Relaxed structures: Ag2ZnSnS2Te2

In Ag2ZnSnS2Te2, one Sn atom in 4 was replaced by Al, Sb or Pb. All runs used one cell of 32 atoms, in which the atoms and the lattice relaxed.

Ag2ZnSnS2Te2 (Fmm2), relaxed in r2SCAN-L (VASP):
{"group": "Fmm2", "cell": {"a": 8.07, "b": 8.65, "c": 12.601}, "sites": [["Ag", "8b", 0.25, 0.25, 0.498], ["S", "8d", 0.2494, 0, 0.892], ["Sn", "4a", 0, 0, 0.2762], ["Te", "8c", 0, 0.2354, 0.6544], ["Zn", "4a", 0, 0, 0.7902]]}

Al substituting for Sn in Ag2ZnSnS2Te2 (Fmm2), 1 in 4, relaxed in r2SCAN (our DFT code):
{"group": "Imm2", "cell": {"a": 8.6, "b": 15.776, "c": 12.605}, "sites": [["Ag", "8e", 0.246, 0.1239, 0.0062], ["Ag", "8e", 0.2483, 0.3816, 0.9985], ["Al", "2a", 0, 0, 0.2153], ["S", "4d", 0, 0.1202, 0.1136], ["S", "4d", 0, 0.1242, 0.6055], ["S", "4d", 0, 0.3731, 0.1076], ["S", "4d", 0, 0.3758, 0.6077], ["Sn", "2b", 0, 0.5, 0.2224], ["Sn", "4d", 0, 0.2498, 0.7233], ["Te", "4c", 0.236, 0, 0.8462], ["Te", "4c", 0.2486, 0, 0.3362], ["Te", "8e", 0.2368, 0.2504, 0.3483], ["Zn", "2a", 0, 0, 0.7095], ["Zn", "2b", 0, 0.5, 0.7173], ["Zn", "4d", 0, 0.2464, 0.2115]]}

Al substituting for Sn in Ag2ZnSnS2Te2 (Fmm2), 1 in 4, relaxed in PBEsol (our DFT code):
{"group": "Imm2", "cell": {"a": 8.541, "b": 15.643, "c": 12.388}, "sites": [["Ag", "8e", 0.247, 0.1234, 0.0075], ["Ag", "8e", 0.2487, 0.3803, 0.9997], ["Al", "2a", 0, 0, 0.2156], ["S", "4d", 0, 0.1209, 0.1108], ["S", "4d", 0, 0.1234, 0.6022], ["S", "4d", 0, 0.3723, 0.1038], ["S", "4d", 0, 0.377, 0.6053], ["Sn", "2b", 0, 0.5, 0.2219], ["Sn", "4d", 0, 0.2496, 0.7237], ["Te", "4c", 0.2341, 0, 0.848], ["Te", "4c", 0.2496, 0, 0.3385], ["Te", "8e", 0.2345, 0.251, 0.3505], ["Zn", "2a", 0, 0, 0.7085], ["Zn", "2b", 0, 0.5, 0.7174], ["Zn", "4d", 0, 0.247, 0.2107]]}

Al substituting for Sn in Ag2ZnSnS2Te2 (Fmm2), 1 in 4, relaxed in r2SCAN-L (VASP):
{"group": "Imm2", "cell": {"a": 8.62, "b": 15.726, "c": 12.706}, "sites": [["Ag", "8e", 0.245, 0.124, 0.0067], ["Ag", "8e", 0.2481, 0.3827, 0.999], ["Al", "2a", 0, 0, 0.2159], ["S", "4d", 0, 0.1197, 0.1148], ["S", "4d", 0, 0.1241, 0.6058], ["S", "4d", 0, 0.373, 0.1082], ["S", "4d", 0, 0.3756, 0.6074], ["Sn", "2b", 0, 0.5, 0.2226], ["Sn", "4d", 0, 0.2498, 0.7232], ["Te", "4c", 0.2357, 0, 0.8453], ["Te", "4c", 0.2486, 0, 0.3345], ["Te", "8e", 0.2369, 0.2502, 0.3477], ["Zn", "2a", 0, 0, 0.7094], ["Zn", "2b", 0, 0.5, 0.716], ["Zn", "4d", 0, 0.2463, 0.212]]}

Sb substituting for Sn in Ag2ZnSnS2Te2 (Fmm2), 1 in 4, relaxed in r2SCAN (our DFT code):
{"group": "Imm2", "cell": {"a": 8.569, "b": 16.464, "c": 12.42}, "sites": [["Ag", "8e", 0.2453, 0.1201, 0.4969], ["Ag", "8e", 0.2471, 0.1288, 0.004], ["S", "4d", 0, 0.1235, 0.6137], ["S", "4d", 0, 0.1524, 0.105], ["S", "4d", 0, 0.3749, 0.6114], ["S", "4d", 0, 0.3831, 0.1065], ["Sb", "2a", 0, 0, 0.1809], ["Sn", "2b", 0, 0.5, 0.2279], ["Sn", "4d", 0, 0.2503, 0.7247], ["Te", "4c", 0.2369, 0, 0.8574], ["Te", "4c", 0.2462, 0, 0.3386], ["Te", "8e", 0.2342, 0.2494, 0.3494], ["Zn", "2a", 0, 0, 0.718], ["Zn", "2b", 0, 0.5, 0.7177], ["Zn", "4d", 0, 0.2643, 0.2095]]}

Sb substituting for Sn in Ag2ZnSnS2Te2 (Fmm2), 1 in 4, relaxed in PBEsol (our DFT code):
{"group": "Imm2", "cell": {"a": 8.507, "b": 16.364, "c": 12.165}, "sites": [["Ag", "8e", 0.2455, 0.1199, 0.4978], ["Ag", "8e", 0.2476, 0.1281, 0.0051], ["S", "4d", 0, 0.1224, 0.6103], ["S", "4d", 0, 0.1523, 0.1034], ["S", "4d", 0, 0.3764, 0.6087], ["S", "4d", 0, 0.3824, 0.1029], ["Sb", "2a", 0, 0, 0.1786], ["Sn", "2b", 0, 0.5, 0.228], ["Sn", "4d", 0, 0.2503, 0.7246], ["Te", "4c", 0.2342, 0, 0.8596], ["Te", "4c", 0.2469, 0, 0.3402], ["Te", "8e", 0.232, 0.2493, 0.3523], ["Zn", "2a", 0, 0, 0.7161], ["Zn", "2b", 0, 0.5, 0.7171], ["Zn", "4d", 0, 0.2649, 0.2097]]}

Sb substituting for Sn in Ag2ZnSnS2Te2 (Fmm2), 1 in 4, relaxed in r2SCAN-L (VASP):
{"group": "Imm2", "cell": {"a": 8.592, "b": 16.412, "c": 12.527}, "sites": [["Ag", "8e", 0.2461, 0.1193, 0.4983], ["Ag", "8e", 0.2478, 0.129, 0.0041], ["S", "4d", 0, 0.1236, 0.614], ["S", "4d", 0, 0.1522, 0.1041], ["S", "4d", 0, 0.3751, 0.6116], ["S", "4d", 0, 0.3828, 0.1078], ["Sb", "2a", 0, 0, 0.1811], ["Sn", "2b", 0, 0.5, 0.2283], ["Sn", "4d", 0, 0.2505, 0.7248], ["Te", "4c", 0.2366, 0, 0.856], ["Te", "4c", 0.2463, 0, 0.3376], ["Te", "8e", 0.2343, 0.2487, 0.3485], ["Zn", "2a", 0, 0, 0.7173], ["Zn", "2b", 0, 0.5, 0.7172], ["Zn", "4d", 0, 0.2633, 0.2102]]}

Pb substituting for Sn in Ag2ZnSnS2Te2 (Fmm2), 1 in 4, relaxed in r2SCAN (our DFT code):
{"group": "Imm2", "cell": {"a": 8.675, "b": 15.992, "c": 12.619}, "sites": [["Ag", "8e", 0.2401, 0.1277, 0.001], ["Ag", "8e", 0.2483, 0.3757, 0.0033], ["Pb", "2a", 0, 0, 0.2483], ["S", "4d", 0, 0.1244, 0.6061], ["S", "4d", 0, 0.1282, 0.1095], ["S", "4d", 0, 0.373, 0.5966], ["S", "4d", 0, 0.3748, 0.1119], ["Sn", "2b", 0, 0.5, 0.2265], ["Sn", "4d", 0, 0.252, 0.7207], ["Te", "4c", 0.192, 0.5, 0.8526], ["Te", "4c", 0.2344, 0, 0.8476], ["Te", "8e", 0.2373, 0.2481, 0.3446], ["Zn", "2a", 0, 0, 0.7106], ["Zn", "2b", 0, 0.5, 0.6901], ["Zn", "4d", 0, 0.2491, 0.2091]]}

Pb substituting for Sn in Ag2ZnSnS2Te2 (Fmm2), 1 in 4, relaxed in PBEsol (our DFT code):
{"group": "Imm2", "cell": {"a": 8.593, "b": 15.888, "c": 12.395}, "sites": [["Ag", "8e", 0.2411, 0.1274, 0.0016], ["Ag", "8e", 0.2482, 0.3758, 0.0042], ["Pb", "2a", 0, 0, 0.2493], ["S", "4d", 0, 0.1235, 0.6029], ["S", "4d", 0, 0.128, 0.1075], ["S", "4d", 0, 0.3735, 0.5931], ["S", "4d", 0, 0.3736, 0.1092], ["Sn", "2b", 0, 0.5, 0.2265], ["Sn", "4d", 0, 0.2519, 0.7208], ["Te", "4c", 0.1904, 0.5, 0.8545], ["Te", "4c", 0.2321, 0, 0.8498], ["Te", "8e", 0.2356, 0.248, 0.3473], ["Zn", "2a", 0, 0, 0.7095], ["Zn", "2b", 0, 0.5, 0.6881], ["Zn", "4d", 0, 0.2488, 0.2092]]}

Pb substituting for Sn in Ag2ZnSnS2Te2 (Fmm2), 1 in 4, relaxed in r2SCAN-L (VASP):
{"group": "Imm2", "cell": {"a": 8.711, "b": 15.957, "c": 12.7}, "sites": [["Ag", "8e", 0.2392, 0.1277, 0.0019], ["Ag", "8e", 0.2484, 0.3755, 0.0038], ["Pb", "2a", 0, 0, 0.2494], ["S", "4d", 0, 0.1246, 0.6061], ["S", "4d", 0, 0.1281, 0.1107], ["S", "4d", 0, 0.373, 0.5964], ["S", "4d", 0, 0.3751, 0.1119], ["Sn", "2b", 0, 0.5, 0.2269], ["Sn", "4d", 0, 0.2522, 0.7206], ["Te", "4c", 0.1912, 0.5, 0.852], ["Te", "4c", 0.2339, 0, 0.8463], ["Te", "8e", 0.2374, 0.2484, 0.3436], ["Zn", "2a", 0, 0, 0.7096], ["Zn", "2b", 0, 0.5, 0.6901], ["Zn", "4d", 0, 0.2497, 0.2093]]}

Pb substituting for Sn in Ag2ZnSnS2Te2 (Fmm2), 1 in 4, relaxed in HSE06 (our DFT code):
{"group": "Imm2", "cell": {"a": 8.632, "b": 16.051, "c": 12.748}, "sites": [["Ag", "8e", 0.2389, 0.1281, 0.9993], ["Ag", "8e", 0.2476, 0.3758, 0.0025], ["Pb", "2a", 0, 0, 0.2472], ["S", "4d", 0, 0.1259, 0.6082], ["S", "4d", 0, 0.1271, 0.1113], ["S", "4d", 0, 0.3715, 0.5985], ["S", "4d", 0, 0.3761, 0.1137], ["Sn", "2b", 0, 0.5, 0.2269], ["Sn", "4d", 0, 0.2521, 0.7209], ["Te", "4c", 0.1915, 0.5, 0.8521], ["Te", "4c", 0.2363, 0, 0.8471], ["Te", "8e", 0.2395, 0.2478, 0.3435], ["Zn", "2a", 0, 0, 0.7118], ["Zn", "2b", 0, 0.5, 0.6897], ["Zn", "4d", 0, 0.2492, 0.2094]]}
